Relaxed structures: ScNbO4

Superlattices of ScNbO4 and GaNbO4 were built with (001) interfaces. Each has n planes of Sc and then n of Ga, and n was varied. Each stands free: its atoms and lattice relaxed, so the two kinds of layer share one in-plane lattice. The two pure crystals are given unstrained, in the same structure.

ScNbO4 (P2/c), relaxed in HSE06 (VASP):
{"group": "P2/c", "cell": {"a": 4.813, "b": 5.679, "c": 5.087, "beta": 91.23}, "sites": [["Nb", "2f", 0.5, 0.3183, 0.25], ["O", "4g", 0.2366, 0.1165, 0.0949], ["O", "4g", 0.2832, 0.3937, 0.5619], ["Sc", "2e", 0, 0.1817, 0.75]]}

ScGaNb2O8 (P2), 1 + 1 superlattice, relaxed in PBEsol (VASP):
{"group": "P2", "cell": {"a": 4.716, "b": 5.629, "c": 5.005, "beta": 90.06}, "sites": [["Ga", "1a", 0, 0.1748, 0], ["Nb", "1c", 0.5, 0.6812, 0], ["Nb", "1d", 0.5, 0.3132, 0.5], ["O", "2e", 0.2299, 0.1203, 0.3272], ["O", "2e", 0.2353, 0.8914, 0.8439], ["O", "2e", 0.268, 0.3868, 0.8227], ["O", "2e", 0.2885, 0.6052, 0.3218], ["Sc", "1b", 0, 0.8234, 0.5]]}

ScGaNb2O8 (P2), 1 + 1 superlattice, relaxed in r2SCAN (VASP):
{"group": "P2", "cell": {"a": 4.723, "b": 5.649, "c": 5.024, "beta": 90.04}, "sites": [["Ga", "1a", 0, 0.1741, 0], ["Nb", "1c", 0.5, 0.6819, 0], ["Nb", "1d", 0.5, 0.3127, 0.5], ["O", "2e", 0.2304, 0.1207, 0.3266], ["O", "2e", 0.2352, 0.8915, 0.8451], ["O", "2e", 0.2671, 0.3858, 0.8222], ["O", "2e", 0.2889, 0.6055, 0.3212], ["Sc", "1b", 0, 0.8243, 0.5]]}

ScGaNb2O8 (P-1), 2 + 2 superlattice, relaxed in PBEsol (VASP):
{"group": "P-1", "cell": {"a": 4.715, "b": 5.622, "c": 10.016, "alpha": 90.36, "beta": 90.32, "gamma": 90.2}, "sites": [["Ga", "2i", 0.0007, 0.1737, 0.6235], ["Nb", "2i", 0.4934, 0.6803, 0.1298], ["Nb", "2i", 0.4963, 0.3122, 0.3797], ["O", "2i", 0.225, 0.8824, 0.5399], ["O", "2i", 0.2328, 0.1236, 0.7855], ["O", "2i", 0.2339, 0.1021, 0.2999], ["O", "2i", 0.2377, 0.8878, 0.0456], ["O", "2i", 0.2579, 0.6035, 0.288], ["O", "2i", 0.2766, 0.387, 0.54], ["O", "2i", 0.2779, 0.3938, 0.0296], ["O", "2i", 0.2994, 0.6138, 0.7835], ["Sc", "2i", 0, 0.1794, 0.1271]]}

ScGaNb2O8 (P-1), 2 + 2 superlattice, relaxed in r2SCAN (VASP):
{"group": "P-1", "cell": {"a": 4.724, "b": 5.64, "c": 10.052, "alpha": 90.36, "beta": 90.29, "gamma": 90.25}, "sites": [["Ga", "2i", 0.0011, 0.1733, 0.6234], ["Nb", "2i", 0.4931, 0.6805, 0.1303], ["Nb", "2i", 0.4964, 0.3105, 0.3802], ["O", "2i", 0.2249, 0.883, 0.5398], ["O", "2i", 0.2334, 0.1239, 0.7849], ["O", "2i", 0.2335, 0.1018, 0.3006], ["O", "2i", 0.2386, 0.8875, 0.046], ["O", "2i", 0.2567, 0.6043, 0.2881], ["O", "2i", 0.2763, 0.386, 0.5399], ["O", "2i", 0.2776, 0.3939, 0.0291], ["O", "2i", 0.3004, 0.6145, 0.7827], ["Sc", "2i", 0.0004, 0.8209, 0.8728]]}

GaNbO4 (P2/c), relaxed in HSE06 (VASP):
{"group": "P2/c", "cell": {"a": 4.605, "b": 5.571, "c": 4.943, "beta": 90.6}, "sites": [["Ga", "2e", 0, 0.1667, 0.75], ["Nb", "2f", 0.5, 0.3166, 0.25], ["O", "4g", 0.2294, 0.1154, 0.4204], ["O", "4g", 0.2738, 0.3861, 0.9217]]}

GaNbO4 (P2/c), relaxed in PBEsol (VASP):
{"group": "P2/c", "cell": {"a": 4.61, "b": 5.573, "c": 4.95, "beta": 90.76}, "sites": [["Ga", "2e", 0, 0.1656, 0.75], ["Nb", "2f", 0.5, 0.3175, 0.25], ["O", "4g", 0.2292, 0.1144, 0.4214], ["O", "4g", 0.2725, 0.3871, 0.9205]]}
